Hexagonal ScInCO from first principles

This crystal was built from ScAlCO (P63mc) by replacing Al by In.

We optimised the atoms and lattice with plane-wave r2SCAN in VASP, keeping the symmetry. We then ran the hybrid HSE06 (VASP) on the result.

Computing times, on virtual CPUs of a shared Intel Xeon server
Method | k-points | One run
r2SCAN (VASP) | 9×9×3 | not given
SCAN (GPAW) | 9×9×3 | 15 min on 2 CPUs
MS0 (VASP) | 9×9×3 | not given
HSE06 (VASP) | 5×5×2 | not given
DD-PBE0 (VASP) | 5×5×2 | not given
One run is the wall time to compute the 8-atom cell from scratch, at fixed geometry with those k-points, plus any analysis of its bands, orbitals and charges, which differs between methods. One run of DD-PBE0 (VASP) leaves out the run for its permittivity.

The formation energy's elemental references include diamond-cubic C. A mobility here is the drift mobility that phonons alone allow, with no impurities, defects or alloy disorder; a Hall mobility can be 0.6 to 2 times that. It is from the Boltzmann equation at the r2SCAN geometry, with bands fitted to a separate HSE06 run and spin–orbit coupling added. The phonons and couplings are PBEsol's, as the program for them takes no meta-GGA. The phonons are adjusted to match the speeds of sound and zone-centre vibrations of r2SCAN (VASP), and PBEsol's permittivity is lowered by a rule tuned to measured ones. In tests with r2SCAN the mobility was 0.7 to 1.2 times the highest measured one for the purest crystals (Si, Ge, GaAs and InP). Across 33 crystals this ratio was typically 1.3, as it was with PBEsol, and between 0.8 and 5 in four cases out of five. A change of under about 10% can be numerical.

data_ScInCO
_symmetry_space_group_name_H-M 'P63mc'
_symmetry_Int_Tables_number 186
_cell_length_a 3.421
_cell_length_b 3.421
_cell_length_c 11.018
_cell_angle_alpha 90
_cell_angle_beta 90
_cell_angle_gamma 120
loop_
_atom_site_label
_atom_site_fract_x
_atom_site_fract_y
_atom_site_fract_z
C1 0.6667 0.3333 0.122
O1 0 0 0.4098
In1 0 0 0.2155
Sc1 0.3333 0.6667 0.0006

At 0 K, r2SCAN finds no imaginary vibration at the zone centre.

Property | r2SCAN | HSE06
Band gap (eV) | 1.22 | 1.74
Formation energy (eV/atom) | −1.294 | n/a
Volume per atom (Å³) | 13.96 | n/a
Electron mobility at 300 K (mean over directions), in cm²/(V s) | 263 | n/a

In r2SCAN the gap is direct.